Relaxed structures: HfSi

Films of HfSi with (001) faces were cut to different thicknesses. Each has the bulk's composition, and bare surfaces. The in-plane lattice was held at the bulk's, and all atoms relaxed.

The (001) surface of HfSi (Pnma), 5.2 Å film, relaxed in PBE (VASP):
8
Lattice="6.897 0 0 0 3.7921 0 0 0 17.09" pbc="T T F"
Si 3.192 2.844 6.421
Hf 1.168 0.948 6.772
Si 3.72 0.948 7.822
Hf 5.714 2.844 7.891
Hf 2.266 2.844 9.199
Si 0.272 0.948 9.268
Hf 4.616 0.948 10.318
Si 6.64 2.844 10.669

The (001) surface of HfSi (Pnma), 7.9 Å film, relaxed in PBE (VASP):
12
Lattice="6.897 0 0 0 3.7921 0 0 0 19.7126" pbc="T T F"
Si 3.272 2.844 6.443
Hf 1.212 0.948 6.697
Hf 5.764 2.844 7.846
Si 3.734 0.948 7.881
Si 0.301 0.948 9.152
Hf 2.24 2.844 9.23
Hf 4.657 0.948 10.482
Si 6.596 2.844 10.561
Si 3.163 2.844 11.831
Hf 1.133 0.948 11.867
Hf 5.685 2.844 13.015
Si 3.625 0.948 13.269

The (001) surface of HfSi (Pnma), 10.5 Å film, relaxed in PBE (VASP):
16
Lattice="6.897 0 0 0 3.7921 0 0 0 22.3351" pbc="T T F"
Si 3.263 2.844 6.411
Hf 1.179 0.948 6.687
Si 3.706 0.948 7.856
Hf 5.737 2.844 7.874
Si 0.286 0.948 9.156
Hf 2.214 2.844 9.193
Hf 4.617 0.948 10.459
Si 6.586 2.844 10.593
Si 3.137 2.844 11.742
Hf 1.169 0.948 11.876
Hf 5.663 2.844 13.142
Si 3.735 0.948 13.179
Si 0.258 0.948 14.479
Hf 2.288 2.844 14.461
Hf 4.627 0.948 15.648
Si 6.712 2.844 15.924
